Relaxed structures: TaNO

Films of TaNO with (001) faces were cut to different thicknesses. Each has the bulk's composition, and bare surfaces. The in-plane lattice was held at the bulk's, and all atoms relaxed.

TaNO (P21/c), relaxed in LDA (VASP):
{"group": "P2_1/c", "cell": {"a": 4.929, "b": 5.003, "c": 5.151, "beta": 99.89}, "sites": [["N", "4e", 0.4405, 0.7441, 0.9812], ["O", "4e", 0.0626, 0.1728, 0.8462], ["Ta", "4e", 0.2942, 0.0459, 0.2153]]}

The (001) surface of TaNO (P21/c), 5.1 Å film, relaxed in LDA (VASP):
12
Lattice="4.929 0 0 0 5.0032 0 0 0 17.8839" pbc="T T F"
N 2.715 3.637 6.644
O 0.412 1.084 6.987
Ta 3.883 4.782 7.632
Ta 1.673 2.424 7.715
O 0.259 3.589 8.332
N 2.984 1.238 8.609
N 2.828 3.765 9.275
O 0.624 1.414 9.552
Ta 4.139 2.579 10.169
Ta 1.929 0.221 10.252
O 0.472 3.92 10.897
N 3.097 1.366 11.24

The (001) surface of TaNO (P21/c), 7.6 Å film, relaxed in LDA (VASP):
18
Lattice="4.929 0 0 0 5.0032 0 0 0 20.421" pbc="T T F"
N 2.658 3.556 6.589
O 0.461 0.974 7.043
Ta 3.826 4.711 7.573
Ta 1.677 2.342 7.746
O 0.162 3.476 8.277
N 3.096 1.229 8.641
N 2.745 3.759 9.14
O 0.842 1.589 9.669
Ta 4.155 2.733 10.105
Ta 2.099 0.232 10.316
O 0.483 4.091 10.752
N 3.509 1.257 11.281
N 3.158 3.731 11.78
O 1.163 0.975 12.144
Ta 4.577 4.844 12.675
Ta 2.428 2.209 12.848
O 0.864 3.475 13.378
N 3.597 1.054 13.832

The (001) surface of TaNO (P21/c), 10.1 Å film, relaxed in LDA (VASP):
24
Lattice="4.929 0 0 0 5.0032 0 0 0 22.9581" pbc="T T F"
N 2.683 3.578 6.571
O 0.499 1.003 7.074
Ta 3.831 4.746 7.569
Ta 1.705 2.392 7.753
O 0.158 3.499 8.257
N 3.142 1.293 8.664
N 2.733 3.827 9.1
O 0.88 1.646 9.708
Ta 4.132 2.734 10.06
Ta 2.119 0.273 10.346
O 0.465 4.123 10.735
N 3.593 1.266 11.317
N 3.103 3.737 11.641
O 1.302 0.88 12.223
Ta 4.577 4.73 12.612
Ta 2.564 2.269 12.898
O 0.887 3.357 13.25
N 3.963 1.176 13.858
N 3.554 3.71 14.294
O 1.61 1.504 14.701
Ta 0.062 2.611 15.205
Ta 2.865 0.257 15.389
O 1.268 4 15.884
N 4.013 1.425 16.387
